K2Na3Cl5 (I4/mmm)

The starting structure is that of NaCl (Fm-3m), with 2/5 of the Na replaced by K in one ordered arrangement.

We optimised the atoms and lattice with plane-wave PBEsol, keeping the symmetry. We then ran the hybrid r2SCAN0+D4 on the result. For comparison we relaxed it with the machine-learned potential PET-OMAD-S and r2SCAN.

Computing times, on virtual CPUs of a shared Intel Xeon (Granite Rapids) server
Method | k-points | One run
PBEsol | 6×6×6 | 58 s on 1 CPU
r2SCAN | 6×6×6 | 57 s on 1 CPU
r2SCAN0+D4 | 4×4×4 | 8.3 min on 2 CPUs
PET-OMAD-S | n/a | 1.2 s on 1 CPU
One run is the wall time to compute the 10-atom cell from scratch, at fixed geometry with those k-points, plus any analysis of its bands, orbitals and charges, which differs between methods.

{"space_group": "I4/mmm (No. 139)", "abc_angstrom": [4.204, 4.204, 29.114], "angles": [90, 90, 90], "sites": [["Na", "2a", 0, 0, 0], ["Na", "4e", 0, 0, 0.4055], ["Cl", "4e", 0, 0, 0.0935], ["Cl", "4e", 0, 0, 0.3067], ["Cl", "2b", 0, 0, 0.5], ["K", "4e", 0, 0, 0.1973]]}

K has 6 Cl at 2.97 to 3.18 Å; Na has 6 Cl at 2.72 to 2.97 Å.

Property | PBEsol | r2SCAN0+D4 | PET-OMAD-S | r2SCAN
Band gap (eV) | 4.81 | 7.45 | n/a | 5.64
Formation energy (eV/atom) | −1.882 | n/a | −1.868 | −2.117
Volume per atom (Å³) | 25.72 | n/a | 25.74 | 26.09
Bulk modulus (GPa) | 21 | n/a | 21 | 22
Harmonic-mean electron mass (m_e) | 0.420 | n/a | n/a | 0.431
Harmonic-mean hole mass (m_e) | n/a | n/a | n/a | 2.36
Shear modulus (GPa) | 12 | n/a | 12 | 13

In PBEsol the gap is direct; the valence edge is mainly Cl p; the conduction edge is mainly Na s and Cl s.

A sample of this composition has been made, with a cell that fits Fm-3m (quoted by Walker et al., 2004).

At 0 K, PBEsol finds no imaginary vibration at the zone centre.